Relaxed structures: ScInO3

One point defect at a time was put into ScInO3: In vacancy; Sc-on-In antisite; Cu interstitial. The perfect cell has 40 atoms. Its lattice was held, and the atoms relaxed.

A neutral Cu interstitial in ScInO3 (R32), 40-atom cell, relaxed in PBEsol (VASP):
41
Lattice="5.4076 3.1221 -4.8231 5.4076 -3.1221 4.8231 0 -6.2441 -4.8231" pbc="T T T"
Sc 5.465 -3.177 -8.353
O 3.642 -3.207 -7.189
Cu 5.273 -2.622 -6.013
In 8.125 -4.685 -5.67
In 5.431 0.084 -5.656
In 2.745 -4.69 -5.642
O 6.982 -6.218 -4.771
O 4.659 -4.907 -4.754
O 1.996 -2.915 -4.766
O 7.322 -2.927 -4.779
O 7.333 -0.244 -4.802
O 4.272 -1.476 -4.702
In 5.433 -3.18 -3.659
Sc 5.412 -6.25 -3.245
Sc 2.729 -1.552 -3.211
Sc 8.126 -1.585 -3.244
O 0.914 -4.623 -2.505
O 6.499 -7.782 -2.403
O 3.538 -6.367 -2.388
O 9.177 -3.154 -2.384
O 3.581 0.146 -2.379
O 6.449 1.553 -2.437
O 6.229 -4.619 -2.259
O 3.747 -3.092 -2.277
O 6.3 -1.703 -2.282
Sc 2.725 -4.7 -1.493
Sc 8.112 -4.665 -1.462
Sc 5.441 0.01 -1.494
In 5.413 -3.124 -0.683
O 4.689 -8.003 -0.078
O 9.976 -1.292 -0.089
O 1.59 -0.079 -0.108
O 4.246 -4.713 0.053
O 7.355 -3.349 0.077
O 4.654 -1.321 0.055
In 5.438 -6.258 0.86
In 2.728 -1.585 0.874
In 8.122 -1.554 0.894
O 6.239 -4.812 2.4
O 3.545 -3.005 2.391
Sc 5.423 -3.092 3.185
